Computed properties of Pb2Zr7O16 (R-3)

Pb2Zr7O16 was derived from Sr2Zr7O16 (R-3) by replacing Sr by Pb.

Structure relaxed by PBEsol in the program VASP. Relaxed separately: the machine-learned potential MACE-MPA-0.

Computing times, on virtual CPUs of a shared server
Method | k-points | One run
PBEsol (VASP) | 4×4×4 | 2.6 min on 6 CPUs
MACE-MPA-0 | n/a | under 1 s on 1 CPU
One run is the wall time to compute the 25-atom cell from scratch, at fixed geometry with those k-points, plus any analysis of its bands, orbitals and charges, which differs between methods.

Spin-orbit coupling is left out of the properties listed below, though the crystal holds Pb. In PBEsol, the conduction edge lies off the points of symmetry and was only roughly located, which at times puts the electron mass 10% or more off.

The crystal is trigonal, R-3 (No. 148, hexagonal axes), with a = 6.398 Å, c = 26.937 Å. Its sites are O 18f (0.2773, 0.0080, 0.0434), 18f (0.3894, 0.0430, 0.1964), 6c (0, 0, 0.2356), 6c (0, 0, 0.4290); Pb 6c (0, 0, 0.3332); Zr 18f (0.3727, 0.0014, 0.1157), 3a (0, 0, 0). Pb has 8 O at 2.58 to 2.66 Å.

Band gap (eV): PBEsol gives 3.33
Formation energy (eV/atom): PBEsol gives −3.167, MACE-MPA-0 gives −3.151
Volume per atom (Å³): PBEsol gives 12.73, MACE-MPA-0 gives 13.34
Bulk modulus (GPa): MACE-MPA-0 gives 181
Harmonic-mean electron mass (m_e): PBEsol gives 0.842

In PBEsol the gap is indirect; the valence edge is mainly O p and Pb s; the conduction edge is mainly Pb p, O p and Zr d.

At 0 K, MACE-MPA-0 finds no imaginary vibration at the zone centre.